Relaxed structures: Sr6Zn5Al

In Sr6Zn5Al, one Al atom in 4 was replaced by Ga, Sn or Pb. All runs used one cell of 48 atoms, in which the atoms and the lattice relaxed.

Sr6Zn5Al (P2/m), relaxed in r2SCAN:
{"group": "P2/m", "cell": {"a": 5.483, "b": 7.872, "c": 8.675, "beta": 108.13}, "sites": [["Al", "1e", 0.5, 0.5, 0], ["Sr", "2i", 0, 0.245, 0], ["Sr", "4o", 0.3318, 0.2487, 0.6644], ["Zn", "1d", 0.5, 0, 0], ["Zn", "2m", 0.1683, 0, 0.3358], ["Zn", "2n", 0.1608, 0.5, 0.3186]]}

Sr6Zn5Al (P2/m), relaxed in PBEsol:
{"group": "P2/m", "cell": {"a": 5.407, "b": 7.726, "c": 8.555, "beta": 108.31}, "sites": [["Al", "1e", 0.5, 0.5, 0], ["Sr", "2i", 0, 0.2453, 0], ["Sr", "4o", 0.3319, 0.2493, 0.6639], ["Zn", "1d", 0.5, 0, 0], ["Zn", "2m", 0.1674, 0, 0.3348], ["Zn", "2n", 0.16, 0.5, 0.3198]]}

Sr6Zn5Al (P2/m), relaxed in r2SCAN+rVV10:
{"group": "P2/m", "cell": {"a": 5.449, "b": 7.821, "c": 8.622, "beta": 108.14}, "sites": [["Al", "1e", 0.5, 0.5, 0], ["Sr", "2i", 0, 0.2445, 0], ["Sr", "4o", 0.3315, 0.2487, 0.6639], ["Zn", "1d", 0.5, 0, 0], ["Zn", "2m", 0.1683, 0, 0.3354], ["Zn", "2n", 0.1609, 0.5, 0.3186]]}

Ga substituting for Al in Sr6Zn5Al (P2/m), 1 in 4, relaxed in r2SCAN:
{"group": "C2/m", "cell": {"a": 17.386, "b": 15.711, "c": 11.612, "beta": 116.52}, "sites": [["Al", "2a", 0, 0, 0], ["Al", "4i", 0.2492, 0.5, 0.4991], ["Ga", "2b", 0, 0.5, 0], ["Sr", "8j", 0.1238, 0.3739, 0.2474], ["Sr", "8j", 0.124, 0.1257, 0.5834], ["Sr", "8j", 0.1242, 0.374, 0.5842], ["Sr", "8j", 0.1245, 0.3758, 0.9169], ["Sr", "8j", 0.1251, 0.1274, 0.2503], ["Sr", "8j", 0.1263, 0.1258, 0.9165], ["Zn", "4f", 0.25, 0.25, 0.5], ["Zn", "4g", 0, 0.2477, 0], ["Zn", "4i", 0.0039, 0, 0.3281], ["Zn", "4i", 0.0055, 0.5, 0.3343], ["Zn", "4i", 0.2453, 0, 0.1709], ["Zn", "4i", 0.248, 0.5, 0.1733], ["Zn", "8j", 0.001, 0.2503, 0.6672], ["Zn", "8j", 0.249, 0.2501, 0.8343]]}

Ga substituting for Al in Sr6Zn5Al (P2/m), 1 in 4, relaxed in PBEsol:
{"group": "C2/m", "cell": {"a": 17.095, "b": 15.427, "c": 11.486, "beta": 116.65}, "sites": [["Al", "2a", 0, 0, 0], ["Al", "4i", 0.2494, 0.5, 0.4992], ["Ga", "2b", 0, 0.5, 0], ["Sr", "8j", 0.1239, 0.1255, 0.5837], ["Sr", "8j", 0.124, 0.3738, 0.2476], ["Sr", "8j", 0.1242, 0.3743, 0.5845], ["Sr", "8j", 0.1248, 0.3759, 0.9167], ["Sr", "8j", 0.1251, 0.1273, 0.2503], ["Sr", "8j", 0.1263, 0.1256, 0.9161], ["Zn", "4f", 0.25, 0.25, 0.5], ["Zn", "4g", 0, 0.2478, 0], ["Zn", "4i", 0.0043, 0, 0.3294], ["Zn", "4i", 0.0055, 0.5, 0.3344], ["Zn", "4i", 0.2452, 0, 0.1699], ["Zn", "4i", 0.2478, 0.5, 0.172], ["Zn", "8j", 0.0005, 0.2503, 0.667], ["Zn", "8j", 0.2494, 0.2502, 0.8343]]}

Sn substituting for Al in Sr6Zn5Al (P2/m), 1 in 4, relaxed in r2SCAN:
{"group": "C2/m", "cell": {"a": 17.412, "b": 15.767, "c": 11.64, "beta": 116.6}, "sites": [["Al", "2a", 0, 0, 0], ["Al", "4i", 0.249, 0.5, 0.4972], ["Sn", "2b", 0, 0.5, 0], ["Sr", "8j", 0.1242, 0.1261, 0.5834], ["Sr", "8j", 0.1243, 0.3741, 0.5839], ["Sr", "8j", 0.1249, 0.3714, 0.2501], ["Sr", "8j", 0.1257, 0.1268, 0.2509], ["Sr", "8j", 0.1262, 0.3737, 0.9163], ["Sr", "8j", 0.1262, 0.1255, 0.916], ["Zn", "4f", 0.25, 0.25, 0.5], ["Zn", "4g", 0, 0.2445, 0], ["Zn", "4i", 0.0048, 0, 0.33], ["Zn", "4i", 0.0055, 0.5, 0.334], ["Zn", "4i", 0.2459, 0, 0.1701], ["Zn", "4i", 0.2481, 0.5, 0.1747], ["Zn", "8j", 0.0011, 0.2501, 0.6669], ["Zn", "8j", 0.249, 0.2503, 0.8343]]}

Sn substituting for Al in Sr6Zn5Al (P2/m), 1 in 4, relaxed in PBEsol:
{"group": "C2/m", "cell": {"a": 17.127, "b": 15.484, "c": 11.507, "beta": 116.71}, "sites": [["Al", "2a", 0, 0, 0], ["Al", "4i", 0.2494, 0.5, 0.498], ["Sn", "2b", 0, 0.5, 0], ["Sr", "8j", 0.1241, 0.1258, 0.5839], ["Sr", "8j", 0.1242, 0.3745, 0.5841], ["Sr", "8j", 0.1251, 0.3715, 0.2506], ["Sr", "8j", 0.1255, 0.1269, 0.2507], ["Sr", "8j", 0.1261, 0.1252, 0.9157], ["Sr", "8j", 0.1264, 0.3738, 0.9158], ["Zn", "4f", 0.25, 0.25, 0.5], ["Zn", "4g", 0, 0.2462, 0], ["Zn", "4i", 0.0052, 0, 0.3309], ["Zn", "4i", 0.0054, 0.5, 0.3332], ["Zn", "4i", 0.2455, 0, 0.1695], ["Zn", "4i", 0.247, 0.5, 0.1726], ["Zn", "8j", 0.0006, 0.25, 0.6665], ["Zn", "8j", 0.2494, 0.2503, 0.8341]]}

Pb substituting for Al in Sr6Zn5Al (P2/m), 1 in 4, relaxed in r2SCAN:
{"group": "C2/m", "cell": {"a": 17.424, "b": 15.78, "c": 11.649, "beta": 116.6}, "sites": [["Al", "2a", 0, 0, 0], ["Al", "4i", 0.2493, 0.5, 0.4976], ["Pb", "2b", 0, 0.5, 0], ["Sr", "8j", 0.1241, 0.1261, 0.5833], ["Sr", "8j", 0.1243, 0.3741, 0.5839], ["Sr", "8j", 0.1255, 0.371, 0.2514], ["Sr", "8j", 0.1256, 0.1268, 0.2507], ["Sr", "8j", 0.126, 0.1255, 0.916], ["Sr", "8j", 0.1268, 0.3731, 0.9159], ["Zn", "4f", 0.25, 0.25, 0.5], ["Zn", "4g", 0, 0.2451, 0], ["Zn", "4i", 0.0049, 0, 0.33], ["Zn", "4i", 0.0053, 0.5, 0.3341], ["Zn", "4i", 0.2457, 0, 0.1703], ["Zn", "4i", 0.2482, 0.5, 0.1748], ["Zn", "8j", 0.0011, 0.25, 0.6668], ["Zn", "8j", 0.2491, 0.2502, 0.8341]]}

Pb substituting for Al in Sr6Zn5Al (P2/m), 1 in 4, relaxed in PBEsol:
{"group": "C2/m", "cell": {"a": 17.139, "b": 15.496, "c": 11.519, "beta": 116.71}, "sites": [["Al", "2a", 0, 0, 0], ["Al", "4i", 0.2497, 0.5, 0.4985], ["Pb", "2b", 0, 0.5, 0], ["Sr", "8j", 0.124, 0.1258, 0.5838], ["Sr", "8j", 0.1242, 0.3745, 0.5841], ["Sr", "8j", 0.1254, 0.1269, 0.2505], ["Sr", "8j", 0.1258, 0.371, 0.252], ["Sr", "8j", 0.1259, 0.1252, 0.9156], ["Sr", "8j", 0.1272, 0.3732, 0.9154], ["Zn", "4f", 0.25, 0.25, 0.5], ["Zn", "4g", 0, 0.2467, 0], ["Zn", "4i", 0.0053, 0, 0.331], ["Zn", "4i", 0.0053, 0.5, 0.3333], ["Zn", "4i", 0.2453, 0, 0.1697], ["Zn", "4i", 0.2472, 0.5, 0.1727], ["Zn", "8j", 0.0007, 0.2499, 0.6663], ["Zn", "8j", 0.2495, 0.2501, 0.8338]]}

Pb substituting for Al in Sr6Zn5Al (P2/m), 1 in 4, relaxed in r2SCAN+rVV10:
{"group": "C2/m", "cell": {"a": 17.31, "b": 15.677, "c": 11.575, "beta": 116.61}, "sites": [["Al", "2a", 0, 0, 0], ["Al", "4i", 0.2492, 0.5, 0.4976], ["Pb", "2b", 0, 0.5, 0], ["Sr", "8j", 0.1239, 0.1261, 0.5835], ["Sr", "8j", 0.1242, 0.3741, 0.584], ["Sr", "8j", 0.1254, 0.3707, 0.2512], ["Sr", "8j", 0.1256, 0.127, 0.2508], ["Sr", "8j", 0.1262, 0.1255, 0.9159], ["Sr", "8j", 0.1269, 0.3732, 0.9158], ["Zn", "4f", 0.25, 0.25, 0.5], ["Zn", "4g", 0, 0.2453, 0], ["Zn", "4i", 0.0049, 0, 0.3299], ["Zn", "4i", 0.0054, 0.5, 0.3338], ["Zn", "4i", 0.2456, 0, 0.1702], ["Zn", "4i", 0.2479, 0.5, 0.1745], ["Zn", "8j", 0.001, 0.25, 0.6668], ["Zn", "8j", 0.2493, 0.2502, 0.834]]}
